Relaxed structures: Ag5In

In Ag5In, one In atom in 4 was replaced by Mg or Sn. All runs used one cell of 24 atoms, in which the atoms and the lattice relaxed.

Ag5In (R3m), relaxed in r2SCAN+rVV10:
{"group": "R3m", "cell": {"a": 2.978, "c": 42.052}, "sites": [["Ag", "3a", 0, 0, 0.001], ["Ag", "3a", 0, 0, 0.1101], ["Ag", "3a", 0, 0, 0.3888], ["Ag", "3a", 0, 0, 0.4978], ["Ag", "3a", 0, 0, 0.6134], ["In", "3a", 0, 0, 0.8889]]}

Ag5In (R3m), relaxed in HSE06:
{"group": "R3m", "cell": {"a": 3.025, "c": 42.623}, "sites": [["Ag", "3a", 0, 0, 0.0008], ["Ag", "3a", 0, 0, 0.1103], ["Ag", "3a", 0, 0, 0.3888], ["Ag", "3a", 0, 0, 0.4981], ["Ag", "3a", 0, 0, 0.6131], ["In", "3a", 0, 0, 0.8889]]}

Ag5In (R3m), relaxed in HSE12s:
{"group": "R3m", "cell": {"a": 3.033, "c": 42.75}, "sites": [["Ag", "3a", 0, 0, 0.3869], ["Ag", "3a", 0, 0, 0.5019], ["Ag", "3a", 0, 0, 0.6112], ["Ag", "3a", 0, 0, 0.8897], ["Ag", "3a", 0, 0, 0.9992], ["In", "3a", 0, 0, 0.1111]]}

Mg substituting for In in Ag5In (R3m), 1 in 4, relaxed in r2SCAN:
{"group": "R3m", "cell": {"a": 5.949, "c": 42.448}, "sites": [["Ag", "3a", 0, 0, 0.0024], ["Ag", "3a", 0, 0, 0.1111], ["Ag", "3a", 0, 0, 0.3895], ["Ag", "3a", 0, 0, 0.4992], ["Ag", "3a", 0, 0, 0.8864], ["Ag", "9b", 0.0006, 0.5003, 0.3898], ["Ag", "9b", 0.1667, 0.3334, 0.4446], ["Ag", "9b", 0.1674, 0.3347, 0.8325], ["Ag", "9b", 0.1682, 0.3364, 0.2205], ["Ag", "9b", 0.1686, 0.3373, 0.335], ["In", "9b", 0.167, 0.3341, 0.9445], ["Mg", "3a", 0, 0, 0.611]]}

Mg substituting for In in Ag5In (R3m), 1 in 4, relaxed in PBEsol:
{"group": "R3m", "cell": {"a": 5.879, "c": 41.944}, "sites": [["Ag", "3a", 0, 0, 0.0021], ["Ag", "3a", 0, 0, 0.1111], ["Ag", "3a", 0, 0, 0.3896], ["Ag", "3a", 0, 0, 0.4992], ["Ag", "3a", 0, 0, 0.8867], ["Ag", "9b", 0.0005, 0.5002, 0.3898], ["Ag", "9b", 0.1667, 0.3334, 0.4446], ["Ag", "9b", 0.1672, 0.3344, 0.8325], ["Ag", "9b", 0.168, 0.3359, 0.2206], ["Ag", "9b", 0.1683, 0.3366, 0.3349], ["In", "9b", 0.1671, 0.3343, 0.9445], ["Mg", "3a", 0, 0, 0.611]]}

Mg substituting for In in Ag5In (R3m), 1 in 4, relaxed in r2SCAN+rVV10:
{"group": "R3m", "cell": {"a": 5.906, "c": 42.19}, "sites": [["Ag", "3a", 0, 0, 0.0008], ["Ag", "3a", 0, 0, 0.1105], ["Ag", "3a", 0, 0, 0.3889], ["Ag", "3a", 0, 0, 0.4977], ["Ag", "3a", 0, 0, 0.6135], ["Ag", "9b", 0.0001, 0.5, 0.3888], ["Ag", "9b", 0.0012, 0.5006, 0.0008], ["Ag", "9b", 0.0028, 0.5014, 0.6128], ["Ag", "9b", 0.0036, 0.5018, 0.4984], ["Ag", "9b", 0.1669, 0.3339, 0.4435], ["In", "9b", 0.0007, 0.5004, 0.8889], ["Mg", "3a", 0, 0, 0.889]]}

Mg substituting for In in Ag5In (R3m), 1 in 4, relaxed in HSE06:
{"group": "R3m", "cell": {"a": 6.0, "c": 42.703}, "sites": [["Ag", "3a", 0, 0, 0.0018], ["Ag", "3a", 0, 0, 0.1111], ["Ag", "3a", 0, 0, 0.3893], ["Ag", "3a", 0, 0, 0.4995], ["Ag", "3a", 0, 0, 0.887], ["Ag", "9b", 0.0004, 0.5002, 0.3895], ["Ag", "9b", 0.1668, 0.3336, 0.4446], ["Ag", "9b", 0.1673, 0.3346, 0.8328], ["Ag", "9b", 0.1681, 0.3362, 0.2209], ["Ag", "9b", 0.1685, 0.3371, 0.3346], ["In", "9b", 0.1672, 0.3344, 0.9445], ["Mg", "3a", 0, 0, 0.611]]}

Mg substituting for In in Ag5In (R3m), 1 in 4, relaxed in HSE12s:
{"group": "R3m", "cell": {"a": 6.016, "c": 42.832}, "sites": [["Ag", "3a", 0, 0, 0.387], ["Ag", "3a", 0, 0, 0.5018], ["Ag", "3a", 0, 0, 0.6111], ["Ag", "3a", 0, 0, 0.8893], ["Ag", "3a", 0, 0, 0.9995], ["Ag", "9b", 0.0004, 0.5002, 0.8895], ["Ag", "9b", 0.1668, 0.3336, 0.9445], ["Ag", "9b", 0.1673, 0.3346, 0.3328], ["Ag", "9b", 0.1681, 0.3361, 0.7208], ["Ag", "9b", 0.1685, 0.3369, 0.8347], ["In", "9b", 0.1672, 0.3344, 0.4445], ["Mg", "3a", 0, 0, 0.111]]}

Sn substituting for In in Ag5In (R3m), 1 in 4, relaxed in r2SCAN:
{"group": "R3m", "cell": {"a": 6.005, "c": 42.555}, "sites": [["Ag", "3a", 0, 0, 0.0014], ["Ag", "3a", 0, 0, 0.1095], ["Ag", "3a", 0, 0, 0.3888], ["Ag", "3a", 0, 0, 0.4974], ["Ag", "3a", 0, 0, 0.6139], ["Ag", "9b", 0.0001, 0.5001, 0.3888], ["Ag", "9b", 0.0002, 0.5001, 0.1097], ["Ag", "9b", 0.1669, 0.3339, 0.3348], ["Ag", "9b", 0.1673, 0.3346, 0.9475], ["Ag", "9b", 0.1675, 0.335, 0.8303], ["In", "9b", 0.1667, 0.3335, 0.2223], ["Sn", "3a", 0, 0, 0.8888]]}

Sn substituting for In in Ag5In (R3m), 1 in 4, relaxed in PBEsol:
{"group": "R3m", "cell": {"a": 5.935, "c": 41.964}, "sites": [["Ag", "3a", 0, 0, 0.0013], ["Ag", "3a", 0, 0, 0.1096], ["Ag", "3a", 0, 0, 0.3888], ["Ag", "3a", 0, 0, 0.4976], ["Ag", "3a", 0, 0, 0.6137], ["Ag", "9b", 0.0001, 0.5001, 0.3888], ["Ag", "9b", 0.0002, 0.5001, 0.1097], ["Ag", "9b", 0.1669, 0.3338, 0.3347], ["Ag", "9b", 0.1672, 0.3344, 0.9473], ["Ag", "9b", 0.1673, 0.3347, 0.8306], ["In", "9b", 0.1667, 0.3335, 0.2223], ["Sn", "3a", 0, 0, 0.8889]]}

Sn substituting for In in Ag5In (R3m), 1 in 4, relaxed in r2SCAN+rVV10:
{"group": "R3m", "cell": {"a": 5.963, "c": 42.256}, "sites": [["Ag", "3a", 0, 0, 0.0014], ["Ag", "3a", 0, 0, 0.1095], ["Ag", "3a", 0, 0, 0.3888], ["Ag", "3a", 0, 0, 0.4975], ["Ag", "3a", 0, 0, 0.6138], ["Ag", "9b", 0.0002, 0.5001, 0.3888], ["Ag", "9b", 0.0002, 0.5001, 0.1097], ["Ag", "9b", 0.167, 0.3339, 0.3347], ["Ag", "9b", 0.1673, 0.3346, 0.9474], ["Ag", "9b", 0.1674, 0.3349, 0.8305], ["In", "9b", 0.1667, 0.3335, 0.2223], ["Sn", "3a", 0, 0, 0.8889]]}

Sn substituting for In in Ag5In (R3m), 1 in 4, relaxed in HSE06:
{"group": "R3m", "cell": {"a": 6.054, "c": 42.819}, "sites": [["Ag", "3a", 0, 0, 0.1134], ["Ag", "3a", 0, 0, 0.5011], ["Ag", "3a", 0, 0, 0.6098], ["Ag", "3a", 0, 0, 0.8888], ["Ag", "3a", 0, 0, 0.9979], ["Ag", "9b", 0.0001, 0.5, 0.8888], ["Ag", "9b", 0.0002, 0.5001, 0.61], ["Ag", "9b", 0.1669, 0.3338, 0.8345], ["Ag", "9b", 0.1672, 0.3343, 0.4469], ["Ag", "9b", 0.1673, 0.3347, 0.3309], ["In", "9b", 0.1668, 0.3335, 0.7223], ["Sn", "3a", 0, 0, 0.3888]]}

Sn substituting for In in Ag5In (R3m), 1 in 4, relaxed in HSE12s:
{"group": "R3m", "cell": {"a": 6.068, "c": 42.967}, "sites": [["Ag", "3a", 0, 0, 0.0011], ["Ag", "3a", 0, 0, 0.1098], ["Ag", "3a", 0, 0, 0.3888], ["Ag", "3a", 0, 0, 0.4978], ["Ag", "3a", 0, 0, 0.6134], ["Ag", "9b", 0, 0.5, 0.3888], ["Ag", "9b", 0.0002, 0.5001, 0.11], ["Ag", "9b", 0.1669, 0.3338, 0.3345], ["Ag", "9b", 0.1672, 0.3343, 0.9469], ["Ag", "9b", 0.1673, 0.3347, 0.8309], ["In", "9b", 0.1668, 0.3335, 0.2223], ["Sn", "3a", 0, 0, 0.8888]]}
